Trigonal CoNiV2Sb4 from first principles

This crystal was built from CoNiV2P4 (P-3m1) by replacing P by Sb, then rearranging the Co and Ni atoms into a pattern of space group P312.

The geometry is from r2SCAN (VASP, 500 eV cutoff) under symmetry constraints. Values from PBEsol (VASP) and the machine-learned potential PET-OMat-S follow a separate relaxation.

Computing times, on virtual CPUs of a shared Intel Xeon server
Method | k-points | One run
r2SCAN (VASP) | 6×6×3 | 17 min on 16 CPUs
PBEsol (VASP) | 6×6×3 | 7.5 min on 16 CPUs
PET-OMat-S | n/a | under 1 s on 1 CPU
One run is the wall time to compute the 24-atom cell from scratch, at fixed geometry with those k-points, plus any analysis of its bands, orbitals and charges, which differs between methods.

r2SCAN tends to overstate a metal's moments. The density of states is a broadened average over interpolated bands, and can be 20% or more from the value at the Fermi level itself. The spins were started parallel, and another order may lie lower.

data_CoNiV2Sb4
_symmetry_space_group_name_H-M 'P312'
_symmetry_Int_Tables_number 149
_cell_length_a 6.87
_cell_length_b 6.87
_cell_length_c 11.421
_cell_angle_alpha 90
_cell_angle_beta 90
_cell_angle_gamma 120
loop_
_atom_site_label
_atom_site_fract_x
_atom_site_fract_y
_atom_site_fract_z
Sb1 0.3343 0.0028 0.1079
Sb2 0.0014 0.3338 0.3919
V1 0 0 0.2495
V2 0.3333 0.6667 0.2475
V3 0.6667 0.3333 0.2501
Co1 0 0 0
Co2 0.3333 0.6667 0
Ni1 0.6667 0.3333 0
Co3 0 0 0.5
Ni2 0.3333 0.6667 0.5
Ni3 0.6667 0.3333 0.5

At 0 K, PET-OMat-S finds no imaginary vibration at the zone centre.

Property | Method and value
Formation energy (eV/atom) | r2SCAN gives −0.056, PBEsol gives −0.086, PET-OMat-S gives −0.055
Spin moment per atom (μB) | r2SCAN gives 0.71, PBEsol gives 0.07
Volume per atom (Å³) | r2SCAN gives 19.45, PBEsol gives 17.82, PET-OMat-S gives 18.44
Bulk modulus (GPa) | PET-OMat-S gives 119
Density of states within 0.4 eV of E_F (states/eV per atom) | r2SCAN gives 0.71, PBEsol gives 0.74

It has no band gap in r2SCAN.